Orthorhombic Eu2SnP2 from first principles

The starting structure is that of K2SiP2 (Ibam), with K replaced by Eu, and Si replaced by Sn.

Method
VASP relaxed the atoms and the lattice in PBE+U, with PBE PAW potentials (P, Sn_d, Eu), a 520 eV cutoff, Gaussian smearing of 0.1 eV, U = 6 eV on Eu f and 5×5×5 k-points along the computed cell's own vectors. The spins are collinear and spin–orbit coupling is left out, so no moment has an orbital part. An atom's moment is the part within a sphere round it, so the atoms' moments needn't add up to the cell's. In a test, a search of spin orders like the one below ended with antiparallel spins for three in four known antiferromagnets, and with parallel ones for seven in eight ferromagnets.

Computing times, on virtual CPUs of a shared Intel Xeon server
Method | k-points | Work | Runs | Total CPU time
PBE+U (VASP) | 5×5×5 | 1 cell of 10 atoms, relaxed | 9 | 97 h
A total includes any relaxation, mostly from another method's geometry, and further runs for band edges, spin states, other properties or references, whose cells and meshes can differ.

A machine-learned potential finds that the relaxed structure, once disturbed, distorts and gains about 148 meV per atom or more. The atoms moved far, or the cell changed much in shape, as it relaxed. So its bonds may not be those of the starting structure. The PBE+U formation energy is against the pure elements, each relaxed by the same method, and has no fitted corrections. In a test on known compounds, such values lay typically 0.05 eV per atom from measured enthalpies, and over 0.18 in one case of ten. It doesn't show whether the crystal is stable against other compounds.

Structure
The crystal is orthorhombic (Ibam). Its 10-atom cell in JSON:
{"lattice_angstrom": [[-3.882, 5.9097, 3.1327], [3.882, -5.9097, 3.1327], [3.882, 5.9097, -3.1327]], "species": ["P", "P", "P", "P", "Sn", "Sn", "Eu", "Eu", "Eu", "Eu"], "fractional": [[0.6166, 0.7335, 0.3502], [0.8834, 0.2335, 0.1169], [0.1166, 0.7665, 0.8831], [0.3834, 0.2665, 0.6498], [0.25, 0.75, 0.5], [0.75, 0.25, 0.5], [0.142, 0.153, 0.295], [0.858, 0.847, 0.705], [0.358, 0.653, 0.011], [0.642, 0.347, 0.989]]}

Spin moments in μB, in the same order of atoms:
PBE+U: −0.04 −0.04 −0.04 −0.04 0.02 0.02 6.72 6.72 6.72 6.72

Results
Net spin moment of the 10-atom cell: PBE+U gives 28.29 μB
Formation energy: PBE+U gives −0.643 eV/atom
Volume: PBE+U gives 28.75 Å³ per atom

In PBE+U the state given has parallel spins, and no gap or one of under 0.1 eV. Its spins started with sizes of 7 μB on Eu. The crystal was first relaxed from a start with parallel spins, and two other patterns of signs were then tried at that geometry. The first state is the one given. The nearest other had antiparallel spins that cancel, and lay 3 meV per atom of Eu above it. So small a difference leaves the true order open. The relaxation kept the symmetry of the atoms and their starting spins. Any distortions of under 0.02 Å were then averaged out.